Computed properties of HfWVN3 (Imm2)

This crystal was built from HfTiVN3 (Imm2; itself made from TiN by substitution) by replacing Ti by W.

How was it computed?
Structure relaxed by PBEsol in our DFT code. Relaxed separately: the hybrid HSE06 (our DFT code) and the machine-learned potential PET-OMat-S.

Computing times, on virtual CPUs of a shared AMD EPYC server
Method | k-points | One run
PBEsol (our DFT code) | 12×12×12 | 85 s on 1 CPU
r2SCAN (VASP) | 12×12×12 | not given
TM (VASP) | 12×12×12 | not given
HSE06 (our DFT code) | 10×10×10 | 67 s on 8 CPUs
PET-OMat-S | n/a | under 1 s on 1 CPU
PBEsol+DMFT (w2dynamics) | 12×12×12 | not given
One run is the wall time to compute the 6-atom cell from scratch, at fixed geometry with those k-points, plus any analysis of its bands, orbitals and charges, which differs between methods. DMFT's k-points and times are for primitive cells, which can have fewer atoms, and one run covers its bands and all the iterations of its loop.

A machine-learned potential finds that this structure, once disturbed, distorts and gains at least 49 meV per atom. Relaxed with PBEsol (VASP) in place of PBEsol (our DFT code), this cell has proportions that differ by 3%, so its geometry is uncertain. PBEsol: This metal's phonons change too much with the k-mesh or smearing to give. HSE06 tends to make a metal's bands too wide and its moments too large, so a GGA is often nearer to measurement. The density of states is a broadened average over interpolated bands, and can be 20% or more from the value at the Fermi level itself. A review of the runs doubts the formation energy and density of states from HSE06 (our DFT code), as a missing or small moment may come from starting with too little spin, or none.

Where are the atoms?
Orthorhombic, Imm2 (No. 44), with a = 3.048 Å, b = 4.148 Å, c = 9.937 Å
N 2b (1/2, 0, 0.158), 2b (0, 1/2, 0.033), 2b (0, 1/2, 0.340)
W 2a (0, 0, 0.686)
V 2a (0, 0, 0.293)
Hf 2a (0, 0, 0.990)

What is known of its stability?
At 0 K, PBEsol finds it unstable, with imaginary vibration at the zone centre (down to 78i cm⁻¹).

What does the calculation predict?
Method | Formation energy (eV/atom) | Volume per atom (Å³) | Density of states at E_F (states/eV per atom)
PBEsol | −1.005 | 10.47 | 0.46
HSE06 | −0.856 | 10.45 | 0.33
PET-OMat-S | −0.938 | 10.73 | n/a

It has no band gap in PBEsol, and the states at the Fermi level are mainly V d and W d. It has none in HSE06 either. The hybrid HSE12s in our DFT code has no result, as its electronic state failed the program's own checks. Dynamical mean-field theory (PBEsol+DMFT in w2dynamics; U = 5.8 eV and J = 0.64 eV on V d; a static U of 6 eV on N p) describes the paramagnet at 600 K. Such results depend on U and J, and some true Mott insulators stay metals. The paramagnet is a Fermi liquid. It has a mass enhancement of 1.4 and no large unscreened d moment.